Relaxed structures: HfTiNbN3

In HfTiNbN3, every Nb atom was replaced by V or Ta. Each began in the structure of HfTiNbN3, and the atoms and the lattice relaxed within its symmetry.

HfTiVN3 (P-3m1), relaxed in r2SCAN (VASP):
{"group": "P-3m1", "cell": {"a": 3.05, "c": 14.774}, "sites": [["Hf", "2d", "1/3", "2/3", 0.4091], ["N", "1a", 0, 0, 0], ["N", "1b", 0, 0, 0.5], ["N", "2d", "1/3", "2/3", 0.1548], ["N", "2d", "1/3", "2/3", 0.6814], ["Ti", "2c", 0, 0, 0.233], ["V", "2d", "1/3", "2/3", 0.9208]]}

HfTiVN3 (P-3m1), relaxed in PBEsol (VASP):
{"group": "P-3m1", "cell": {"a": 3.026, "c": 14.692}, "sites": [["Hf", "2d", "1/3", "2/3", 0.4084], ["N", "1a", 0, 0, 0], ["N", "1b", 0, 0, 0.5], ["N", "2d", "1/3", "2/3", 0.1535], ["N", "2d", "1/3", "2/3", 0.6832], ["Ti", "2c", 0, 0, 0.2332], ["V", "2d", "1/3", "2/3", 0.9217]]}

HfTiTaN3 (P-3m1), unstable to distortion according to a learned potential, relaxed in r2SCAN (VASP):
{"group": "P-3m1", "cell": {"a": 3.113, "c": 15.158}, "sites": [["Hf", "2d", "1/3", "2/3", 0.4121], ["N", "1a", 0, 0, 0], ["N", "1b", 0, 0, 0.5], ["N", "2d", "1/3", "2/3", 0.1669], ["N", "2d", "1/3", "2/3", 0.6732], ["Ta", "2d", "1/3", "2/3", 0.9141], ["Ti", "2c", 0, 0, 0.2448]]}

HfTiTaN3 (P-3m1), unstable to distortion according to a learned potential, relaxed in PBEsol (VASP):
{"group": "P-3m1", "cell": {"a": 3.093, "c": 15.068}, "sites": [["Hf", "2d", "1/3", "2/3", 0.4118], ["N", "1a", 0, 0, 0], ["N", "1b", 0, 0, 0.5], ["N", "2d", "1/3", "2/3", 0.1669], ["N", "2d", "1/3", "2/3", 0.6745], ["Ta", "2d", "1/3", "2/3", 0.9146], ["Ti", "2c", 0, 0, 0.2452]]}

HfTiVN3 (P-3m1), held on the lattice of HfTiNbN3, relaxed in r2SCAN (VASP):
{"group": "P-3m1", "cell": {"a": 3.112, "c": 15.192}, "sites": [["Hf", "2d", "1/3", "2/3", 0.4102], ["N", "1a", 0, 0, 0], ["N", "1b", 0, 0, 0.5], ["N", "2d", "1/3", "2/3", 0.1562], ["N", "2d", "1/3", "2/3", 0.6785], ["Ti", "2c", 0, 0, 0.2314], ["V", "2d", "1/3", "2/3", 0.9182]]}

HfTiVN3 (P-3m1), held on the lattice of HfTiNbN3, relaxed in PBEsol (VASP):
{"group": "P-3m1", "cell": {"a": 3.09, "c": 15.089}, "sites": [["Hf", "2d", "1/3", "2/3", 0.4094], ["N", "1a", 0, 0, 0], ["N", "1b", 0, 0, 0.5], ["N", "2d", "1/3", "2/3", 0.1545], ["N", "2d", "1/3", "2/3", 0.681], ["Ti", "2c", 0, 0, 0.2326], ["V", "2d", "1/3", "2/3", 0.9194]]}
